Relaxed structures: ZrSSe

Biaxial strain was applied to ZrSSe in the (0001) plane. Positive strain is tensile. The atoms and the rest of the lattice relaxed, so that the only stress is the imposed one.

ZrSSe (P3m1), relaxed in vdW-DF (SIESTA):
{"group": "P3m1", "cell": {"a": 3.804, "c": 6.381}, "sites": [["S", "1a", 0, 0, 0.7806], ["Se", "1c", "2/3", "1/3", 0.2579], ["Zr", "1b", "1/3", "2/3", 0.999]]}

ZrSSe (P3m1), +1% biaxial strain in the (0001) plane, relaxed in r2SCAN+D3(BJ) (VASP):
{"group": "P3m1", "cell": {"a": 3.764, "c": 5.982}, "sites": [["S", "1a", 0, 0, 0.7708], ["Se", "1c", "2/3", "1/3", 0.2673], ["Zr", "1b", "1/3", "2/3", 0.9994]]}

ZrSSe (P3m1), +1% biaxial strain in the (0001) plane, relaxed in rev-vdW-DF2 (Quantum ESPRESSO):
{"group": "P3m1", "cell": {"a": 3.749, "c": 5.978}, "sites": [["S", "1a", 0, 0, 0.7674], ["Se", "1c", "2/3", "1/3", 0.2712], ["Zr", "1b", "1/3", "2/3", 0.9988]]}

ZrSSe (P3m1), +1% biaxial strain in the (0001) plane, relaxed in LDA (GPAW):
{"group": "P3m1", "cell": {"a": 3.676, "c": 5.774}, "sites": [["S", "1a", 0, 0, 0.7604], ["Se", "1c", "2/3", "1/3", 0.2783], ["Zr", "1b", "1/3", "2/3", 0.9988]]}

ZrSSe (P3m1), +1% biaxial strain in the (0001) plane, relaxed in vdW-DF (SIESTA):
{"group": "P3m1", "cell": {"a": 3.843, "c": 6.342}, "sites": [["S", "1a", 0, 0, 0.782], ["Se", "1c", "2/3", "1/3", 0.2569], ["Zr", "1b", "1/3", "2/3", 0.9987]]}

ZrSSe (P3m1), +2% biaxial strain in the (0001) plane, relaxed in r2SCAN+D3(BJ) (VASP):
{"group": "P3m1", "cell": {"a": 3.802, "c": 5.951}, "sites": [["S", "1a", 0, 0, 0.7726], ["Se", "1c", "2/3", "1/3", 0.2658], ["Zr", "1b", "1/3", "2/3", 0.9991]]}

ZrSSe (P3m1), +2% biaxial strain in the (0001) plane, relaxed in rev-vdW-DF2 (Quantum ESPRESSO):
{"group": "P3m1", "cell": {"a": 3.786, "c": 5.948}, "sites": [["S", "1a", 0, 0, 0.7693], ["Se", "1c", "2/3", "1/3", 0.2697], ["Zr", "1b", "1/3", "2/3", 0.9985]]}

ZrSSe (P3m1), +2% biaxial strain in the (0001) plane, relaxed in LDA (GPAW):
{"group": "P3m1", "cell": {"a": 3.713, "c": 5.749}, "sites": [["S", "1a", 0, 0, 0.7626], ["Se", "1c", "2/3", "1/3", 0.2765], ["Zr", "1b", "1/3", "2/3", 0.9984]]}

ZrSSe (P3m1), +2% biaxial strain in the (0001) plane, relaxed in vdW-DF (SIESTA):
{"group": "P3m1", "cell": {"a": 3.881, "c": 6.308}, "sites": [["S", "1a", 0, 0, 0.7835], ["Se", "1c", "2/3", "1/3", 0.2556], ["Zr", "1b", "1/3", "2/3", 0.9984]]}

ZrSSe (P3m1), +3% biaxial strain in the (0001) plane, relaxed in r2SCAN+D3(BJ) (VASP):
{"group": "P3m1", "cell": {"a": 3.839, "c": 5.921}, "sites": [["S", "1a", 0, 0, 0.7744], ["Se", "1c", "2/3", "1/3", 0.2642], ["Zr", "1b", "1/3", "2/3", 0.9988]]}

ZrSSe (P3m1), +3% biaxial strain in the (0001) plane, relaxed in rev-vdW-DF2 (Quantum ESPRESSO):
{"group": "P3m1", "cell": {"a": 3.823, "c": 5.918}, "sites": [["S", "1a", 0, 0, 0.7712], ["Se", "1c", "2/3", "1/3", 0.2681], ["Zr", "1b", "1/3", "2/3", 0.9982]]}

ZrSSe (P3m1), +3% biaxial strain in the (0001) plane, relaxed in LDA (GPAW):
{"group": "P3m1", "cell": {"a": 3.749, "c": 5.723}, "sites": [["S", "1a", 0, 0, 0.7648], ["Se", "1c", "2/3", "1/3", 0.2747], ["Zr", "1b", "1/3", "2/3", 0.9981]]}

ZrSSe (P3m1), +3% biaxial strain in the (0001) plane, relaxed in r2SCAN+rVV10 (VASP):
{"group": "P3m1", "cell": {"a": 3.845, "c": 5.939}, "sites": [["S", "1a", 0, 0, 0.7749], ["Se", "1c", "2/3", "1/3", 0.2638], ["Zr", "1b", "1/3", "2/3", 0.9988]]}

ZrSSe (P3m1), +3% biaxial strain in the (0001) plane, relaxed in vdW-DF (SIESTA):
{"group": "P3m1", "cell": {"a": 3.919, "c": 6.278}, "sites": [["S", "1a", 0, 0, 0.7854], ["Se", "1c", "2/3", "1/3", 0.254], ["Zr", "1b", "1/3", "2/3", 0.9981]]}

ZrSSe (P3m1), +3% biaxial strain in the (0001) plane, other dimensions held, relaxed in r2SCAN+D3(BJ) (VASP):
{"group": "P3m1", "cell": {"a": 3.839, "c": 6.01}, "sites": [["S", "1a", 0, 0, 0.7775], ["Se", "1c", "2/3", "1/3", 0.261], ["Zr", "1b", "1/3", "2/3", 0.999]]}

ZrSSe (P3m1), +3% biaxial strain in the (0001) plane, other dimensions held, relaxed in rev-vdW-DF2 (Quantum ESPRESSO):
{"group": "P3m1", "cell": {"a": 3.823, "c": 6.003}, "sites": [["S", "1a", 0, 0, 0.7742], ["Se", "1c", "2/3", "1/3", 0.2649], ["Zr", "1b", "1/3", "2/3", 0.9984]]}

ZrSSe (P3m1), +3% biaxial strain in the (0001) plane, other dimensions held, relaxed in LDA (GPAW):
{"group": "P3m1", "cell": {"a": 3.749, "c": 5.796}, "sites": [["S", "1a", 0, 0, 0.7675], ["Se", "1c", "2/3", "1/3", 0.2718], ["Zr", "1b", "1/3", "2/3", 0.9982]]}

ZrSSe (P3m1), +3% biaxial strain in the (0001) plane, other dimensions held, relaxed in vdW-DF (SIESTA):
{"group": "P3m1", "cell": {"a": 3.919, "c": 6.381}, "sites": [["S", "1a", 0, 0, 0.7887], ["Se", "1c", "2/3", "1/3", 0.2504], ["Zr", "1b", "1/3", "2/3", 0.9983]]}
